Relaxed structures: GeSb4Se7

In GeSb4Se7, one Se atom in 28 (site 3 of 4) was replaced by Cl, Br or Te. All runs used one cell of 48 atoms, in which the atoms and the lattice relaxed.

GeSb4Se7 (P-3m1), relaxed in rVV10:
{"group": "P-3m1", "cell": {"a": 4.114, "c": 22.411}, "sites": [["Ge", "1a", 0, 0, 0], ["Sb", "2d", "1/3", "2/3", 0.1588], ["Sb", "2d", "1/3", "2/3", 0.4147], ["Se", "1b", 0, 0, 0.5], ["Se", "2c", 0, 0, 0.2287], ["Se", "2d", "1/3", "2/3", 0.6557], ["Se", "2d", "1/3", "2/3", 0.9275]]}

Cl substituting for Se (site 3 of 4) in GeSb4Se7 (P-3m1), 1 in 28, spin-polarized, relaxed in r2SCAN+rVV10:
{"group": "P3m1", "cell": {"a": 8.069, "c": 22.554}, "sites": [["Cl", "1a", 0, 0, 0.658], ["Ge", "1b", "1/3", "2/3", 0.9918], ["Ge", "3d", 0.3277, 0.1639, 0.0026], ["Sb", "1a", 0, 0, 0.1493], ["Sb", "1a", 0, 0, 0.4135], ["Sb", "1c", "2/3", "1/3", 0.5771], ["Sb", "1c", "2/3", "1/3", 0.8425], ["Sb", "3d", 0.1674, 0.3349, 0.847], ["Sb", "3d", 0.1714, 0.3428, 0.5843], ["Sb", "3d", 0.5015, 0.003, 0.4155], ["Sb", "3d", 0.5015, 0.003, 0.1557], ["Se", "1a", 0, 0, 0.9303], ["Se", "1b", "1/3", "2/3", 0.2228], ["Se", "1b", "1/3", "2/3", 0.5098], ["Se", "1b", "1/3", "2/3", 0.7789], ["Se", "1c", "2/3", "1/3", 0.0707], ["Se", "1c", "2/3", "1/3", 0.3488], ["Se", "3d", 0.0048, 0.5024, 0.6506], ["Se", "3d", 0.0058, 0.5029, 0.9299], ["Se", "3d", 0.1632, 0.3265, 0.0704], ["Se", "3d", 0.1647, 0.3295, 0.3475], ["Se", "3d", 0.3362, 0.1681, 0.7782], ["Se", "3d", 0.337, 0.1685, 0.2218], ["Se", "3d", 0.3379, 0.169, 0.4987]]}

Cl substituting for Se (site 3 of 4) in GeSb4Se7 (P-3m1), 1 in 28, spin-polarized, relaxed in rVV10:
{"group": "P3m1", "cell": {"a": 8.259, "c": 22.404}, "sites": [["Cl", "1a", 0, 0, 0.6564], ["Ge", "1b", "1/3", "2/3", 0.9937], ["Ge", "3d", 0.3303, 0.1651, 0.0019], ["Sb", "1a", 0, 0, 0.1546], ["Sb", "1a", 0, 0, 0.4159], ["Sb", "1c", "2/3", "1/3", 0.5848], ["Sb", "1c", "2/3", "1/3", 0.8391], ["Sb", "3d", 0.167, 0.3339, 0.8424], ["Sb", "3d", 0.171, 0.342, 0.5842], ["Sb", "3d", 0.5007, 0.0013, 0.1594], ["Sb", "3d", 0.5014, 0.0027, 0.4124], ["Se", "1a", 0, 0, 0.9278], ["Se", "1b", "1/3", "2/3", 0.2283], ["Se", "1b", "1/3", "2/3", 0.5085], ["Se", "1b", "1/3", "2/3", 0.7728], ["Se", "1c", "2/3", "1/3", 0.0728], ["Se", "1c", "2/3", "1/3", 0.3439], ["Se", "3d", 0.0031, 0.5016, 0.6546], ["Se", "3d", 0.0036, 0.5018, 0.928], ["Se", "3d", 0.1646, 0.3291, 0.0727], ["Se", "3d", 0.1659, 0.3318, 0.3448], ["Se", "3d", 0.3345, 0.1673, 0.4999], ["Se", "3d", 0.3347, 0.1674, 0.2275], ["Se", "3d", 0.335, 0.1675, 0.7725]]}

Br substituting for Se (site 3 of 4) in GeSb4Se7 (P-3m1), 1 in 28, relaxed in r2SCAN+rVV10:
{"group": "P3m1", "cell": {"a": 8.08, "c": 22.627}, "sites": [["Br", "1a", 0, 0, 0.6628], ["Ge", "1b", "1/3", "2/3", 0.9928], ["Ge", "3d", 0.3273, 0.1637, 0.0035], ["Sb", "1a", 0, 0, 0.1494], ["Sb", "1a", 0, 0, 0.4122], ["Sb", "1c", "2/3", "1/3", 0.5749], ["Sb", "1c", "2/3", "1/3", 0.8451], ["Sb", "3d", 0.1677, 0.3353, 0.8485], ["Sb", "3d", 0.1723, 0.3446, 0.5823], ["Sb", "3d", 0.5016, 0.0032, 0.1559], ["Sb", "3d", 0.5018, 0.0036, 0.4143], ["Se", "1a", 0, 0, 0.9314], ["Se", "1b", "1/3", "2/3", 0.2225], ["Se", "1b", "1/3", "2/3", 0.5074], ["Se", "1b", "1/3", "2/3", 0.7805], ["Se", "1c", "2/3", "1/3", 0.0713], ["Se", "1c", "2/3", "1/3", 0.3476], ["Se", "3d", 0.0058, 0.5029, 0.6484], ["Se", "3d", 0.0069, 0.5035, 0.9311], ["Se", "3d", 0.1629, 0.3259, 0.071], ["Se", "3d", 0.1647, 0.3294, 0.3467], ["Se", "3d", 0.3373, 0.1686, 0.2216], ["Se", "3d", 0.3384, 0.1692, 0.4971], ["Se", "3d", 0.3388, 0.1694, 0.7804]]}

Br substituting for Se (site 3 of 4) in GeSb4Se7 (P-3m1), 1 in 28, relaxed in rVV10:
{"group": "P3m1", "cell": {"a": 8.267, "c": 22.479}, "sites": [["Br", "1a", 0, 0, 0.6619], ["Ge", "1b", "1/3", "2/3", 0.9945], ["Ge", "3d", 0.3298, 0.1649, 0.0026], ["Sb", "1a", 0, 0, 0.1547], ["Sb", "1a", 0, 0, 0.415], ["Sb", "1c", "2/3", "1/3", 0.5833], ["Sb", "1c", "2/3", "1/3", 0.8416], ["Sb", "3d", 0.1673, 0.3346, 0.8436], ["Sb", "3d", 0.1719, 0.3438, 0.5822], ["Sb", "3d", 0.5008, 0.0015, 0.1595], ["Sb", "3d", 0.5015, 0.003, 0.4113], ["Se", "1a", 0, 0, 0.9286], ["Se", "1b", "1/3", "2/3", 0.2281], ["Se", "1b", "1/3", "2/3", 0.5059], ["Se", "1b", "1/3", "2/3", 0.774], ["Se", "1c", "2/3", "1/3", 0.0731], ["Se", "1c", "2/3", "1/3", 0.343], ["Se", "3d", 0.004, 0.502, 0.6527], ["Se", "3d", 0.0049, 0.5025, 0.9291], ["Se", "3d", 0.1642, 0.3285, 0.0732], ["Se", "3d", 0.1658, 0.3316, 0.3442], ["Se", "3d", 0.335, 0.1675, 0.4986], ["Se", "3d", 0.3351, 0.1675, 0.2273], ["Se", "3d", 0.3381, 0.1691, 0.7745]]}

Te substituting for Se (site 3 of 4) in GeSb4Se7 (P-3m1), 1 in 28, relaxed in r2SCAN+rVV10:
{"group": "P3m1", "cell": {"a": 8.061, "c": 22.66}, "sites": [["Ge", "1b", "1/3", "2/3", 0.9927], ["Ge", "3d", 0.3263, 0.1631, 0.0039], ["Sb", "1a", 0, 0, 0.1504], ["Sb", "1a", 0, 0, 0.4118], ["Sb", "1c", "2/3", "1/3", 0.5758], ["Sb", "1c", "2/3", "1/3", 0.8446], ["Sb", "3d", 0.168, 0.336, 0.8481], ["Sb", "3d", 0.17, 0.34, 0.5823], ["Sb", "3d", 0.501, 0.002, 0.4163], ["Sb", "3d", 0.5017, 0.0034, 0.1567], ["Se", "1a", 0, 0, 0.9311], ["Se", "1b", "1/3", "2/3", 0.2234], ["Se", "1b", "1/3", "2/3", 0.4977], ["Se", "1b", "1/3", "2/3", 0.7796], ["Se", "1c", "2/3", "1/3", 0.0712], ["Se", "1c", "2/3", "1/3", 0.3481], ["Se", "3d", 0.0034, 0.5017, 0.6489], ["Se", "3d", 0.0069, 0.5035, 0.9306], ["Se", "3d", 0.1631, 0.3262, 0.0709], ["Se", "3d", 0.1655, 0.331, 0.3468], ["Se", "3d", 0.3363, 0.1682, 0.4978], ["Se", "3d", 0.3368, 0.1684, 0.2225], ["Se", "3d", 0.3388, 0.1694, 0.7793], ["Te", "1a", 0, 0, 0.661]]}

Te substituting for Se (site 3 of 4) in GeSb4Se7 (P-3m1), 1 in 28, relaxed in rVV10:
{"group": "P3m1", "cell": {"a": 8.251, "c": 22.499}, "sites": [["Ge", "1b", "1/3", "2/3", 0.9949], ["Ge", "3d", 0.3284, 0.1642, 0.0033], ["Sb", "1a", 0, 0, 0.156], ["Sb", "1a", 0, 0, 0.4112], ["Sb", "1c", "2/3", "1/3", 0.5801], ["Sb", "1c", "2/3", "1/3", 0.8416], ["Sb", "3d", 0.1679, 0.3357, 0.8438], ["Sb", "3d", 0.1699, 0.3399, 0.5836], ["Sb", "3d", 0.5007, 0.0014, 0.4138], ["Sb", "3d", 0.501, 0.0021, 0.1604], ["Se", "1a", 0, 0, 0.9285], ["Se", "1b", "1/3", "2/3", 0.2291], ["Se", "1b", "1/3", "2/3", 0.4965], ["Se", "1b", "1/3", "2/3", 0.7734], ["Se", "1c", "2/3", "1/3", 0.073], ["Se", "1c", "2/3", "1/3", 0.3438], ["Se", "3d", 0.0023, 0.5012, 0.6528], ["Se", "3d", 0.0053, 0.5027, 0.9288], ["Se", "3d", 0.1643, 0.3286, 0.0732], ["Se", "3d", 0.1659, 0.3317, 0.3431], ["Se", "3d", 0.3351, 0.1676, 0.4981], ["Se", "3d", 0.3352, 0.1676, 0.2284], ["Se", "3d", 0.3386, 0.1693, 0.7738], ["Te", "1a", 0, 0, 0.6631]]}
